Relaxed structures: TiTaAl2

In TiTaAl2, every Al atom was replaced by Cu or Ge. Each began in the structure of TiTaAl2, and the atoms and the lattice relaxed within its symmetry.

TiTaAl2 (Pmmm), relaxed in LDA (Quantum ESPRESSO):
{"group": "Pmmm", "cell": {"a": 2.786, "b": 4.029, "c": 5.553}, "sites": [["Al", "2q", 0, 0, 0.2477], ["Ta", "1h", 0.5, 0.5, 0.5], ["Ti", "1f", 0.5, 0.5, 0]]}

TiTaCu2 (Pmmm), relaxed in LDA (Quantum ESPRESSO):
{"group": "Pmmm", "cell": {"a": 2.699, "b": 3.792, "c": 5.317}, "sites": [["Cu", "2q", 0, 0, 0.2456], ["Ta", "1h", 0.5, 0.5, 0.5], ["Ti", "1f", 0.5, 0.5, 0]]}

TiTaGe2 (Pmmm), unstable to distortion according to a learned potential, relaxed in LDA (Quantum ESPRESSO):
{"group": "Pmmm", "cell": {"a": 3.322, "b": 3.34, "c": 5.559}, "sites": [["Ge", "2q", 0, 0, 0.2458], ["Ta", "1h", 0.5, 0.5, 0.5], ["Ti", "1f", 0.5, 0.5, 0]]}

TiTaCu2 (Pmmm), held on the lattice of TiTaAl2, relaxed in LDA (Quantum ESPRESSO):
{"group": "Pmmm", "cell": {"a": 2.787, "b": 4.029, "c": 5.554}, "sites": [["Cu", "2q", 0, 0, 0.2531], ["Ta", "1h", 0.5, 0.5, 0.5], ["Ti", "1f", 0.5, 0.5, 0]]}
